Relaxed structures: Bi2SO5

Hydrostatic pressure was applied to Bi2SO5. The atoms and the lattice relaxed at each pressure.

Bi2SO5 (P1), unstable to distortion according to a learned potential, relaxed in PBEsol (VASP):
8
Lattice="4.0758 -0.0109 -0.0366 -0.0723 4.1797 0.0042 -1.2505 -1.9879 6.6041" pbc="T T T"
Bi -0.02 4.114 0.061
O 2.31 1.272 0.85
S 2.592 1.614 2.341
O 2.47 3.122 2.415
O 0.024 1.344 2.471
Bi 0.936 -0.123 4.292
O 2.981 -0.24 5.409
O 0.967 1.825 5.373

Bi2SO5 (P1), unstable to distortion according to a learned potential, relaxed in r2SCAN (VASP):
8
Lattice="4.138 -0.0324 -0.0173 -0.0951 4.2239 0.0299 -1.2279 -1.9612 6.5876" pbc="T T T"
Bi 4.008 4.13 0.063
O 2.404 1.279 0.884
S 2.65 1.654 2.369
O 2.505 3.146 2.402
O 0.002 1.41 2.544
Bi 0.964 -0.071 4.296
O 3.061 -0.27 5.389
O 1.033 1.834 5.391

Bi2SO5 (P1), unstable to distortion according to a learned potential, relaxed in vdW-DF-cx (SIESTA):
8
Lattice="4.0595 0.0147 -0.1613 -0.0472 4.1108 -0.0114 -1.4568 -1.9923 6.6158" pbc="T T T"
Bi 0.211 3.871 0.11
O 2.217 1.362 0.706
S 2.531 1.665 2.219
O 2.389 3.225 2.308
O 0.036 1.455 2.421
Bi 0.707 -0.295 4.214
O 2.765 -0.301 5.316
O 0.726 1.708 5.364

Bi2SO5 (started in P1), at 5 GPa, relaxed in HSE06 (VASP):
{"group": "Cm", "cell": {"a": 5.811, "b": 5.752, "c": 6.84, "beta": 110.61}, "sites": [["Bi", "2a", 0.2758, 0, 0.6589], ["Bi", "2a", 0.4657, 0.5, 0.0208], ["O", "2a", 0.3904, 0, 0.1276], ["O", "4b", 0.0678, 0.2477, 0.8247], ["O", "4b", 0.2257, 0.2927, 0.3622], ["S", "2a", 0.0662, 0.5, 0.3538]]}

Bi2SO5 (P1), at 5 GPa, relaxed in PBEsol (VASP):
8
Lattice="4.0225 0.0216 -0.1774 -0.0383 4.0291 0.0432 -1.4798 -1.8679 6.4397" pbc="T T T"
Bi 0.388 3.758 0.154
O 2.101 1.378 0.71
S 2.464 1.667 2.177
O 2.282 3.183 2.271
O -0.037 1.477 2.356
Bi 0.738 -0.193 4.131
O 2.735 -0.245 5.161
O 0.718 1.743 5.27

Bi2SO5 (P1), at 5 GPa, relaxed in r2SCAN (VASP):
8
Lattice="4.0685 0.0348 -0.1732 -0.0253 4.0724 0.0521 -1.4962 -1.8785 6.4359" pbc="T T T"
Bi 0.462 3.849 0.167
O 2.112 1.386 0.732
S 2.499 1.698 2.184
O -0.065 1.484 2.345
O 2.301 3.198 2.265
Bi 0.779 -0.157 4.154
O 2.775 -0.245 5.158
O 0.722 1.779 5.271

Bi2SO5 (started in P1), at 5 GPa, relaxed in vdW-DF-cx (SIESTA):
{"group": "Cm", "cell": {"a": 5.68, "b": 5.743, "c": 6.867, "beta": 112.01}, "sites": [["Bi", "2a", 0.2329, 0, 0.6462], ["Bi", "2a", 0.4193, 0.5, 0.0265], ["O", "2a", 0.403, 0, 0.1184], ["O", "4b", 0.0611, 0.2539, 0.8284], ["O", "4b", 0.2628, 0.2884, 0.3662], ["S", "2a", 0.0822, 0.5, 0.3548]]}

Bi2SO5 (P1), at 7.5 GPa, relaxed in HSE06 (VASP):
8
Lattice="4.0373 0.0272 -0.162 -0.0322 4.0403 0.063 -1.465 -1.8448 6.3774" pbc="T T T"
Bi 0.453 3.818 0.175
O 2.093 1.37 0.74
S 2.477 1.68 2.176
O -0.071 1.473 2.331
O 2.279 3.164 2.262
Bi 0.798 -0.132 4.123
O 2.773 -0.23 5.124
O 0.732 1.783 5.237

Bi2SO5 (P1), at 7.5 GPa, relaxed in PBEsol (VASP):
8
Lattice="3.9959 0.0103 -0.1785 -0.0495 4.0001 0.0444 -1.4684 -1.8491 6.3697" pbc="T T T"
Bi 0.344 3.692 0.165
O 2.089 1.372 0.693
S 2.453 1.661 2.154
O 2.278 3.179 2.243
O -0.02 1.492 2.328
Bi 0.714 -0.211 4.075
O 2.704 -0.256 5.107
O 0.702 1.718 5.217

Bi2SO5 (P1), at 7.5 GPa, relaxed in r2SCAN (VASP):
8
Lattice="4.0353 0.0203 -0.1784 -0.0399 4.038 0.0483 -1.4871 -1.8643 6.3752" pbc="T T T"
Bi 0.409 3.773 0.168
O 2.095 1.375 0.713
S 2.482 1.686 2.158
O 2.292 3.188 2.237
O -0.047 1.496 2.32
Bi 0.744 -0.185 4.096
O 2.734 -0.261 5.107
O 0.701 1.744 5.221

Bi2SO5 (P1), at 7.5 GPa, relaxed in vdW-DF-cx (SIESTA):
8
Lattice="4.0156 0.0044 -0.186 -0.056 4.0195 0.0396 -1.4855 -1.8634 6.356" pbc="T T T"
Bi 0.268 3.63 0.201
O 2.119 1.402 0.656
S 2.482 1.686 2.14
O 2.324 3.248 2.223
O 0.032 1.544 2.313
Bi 0.657 -0.269 4.039
O 2.689 -0.275 5.099
O 0.686 1.7 5.209
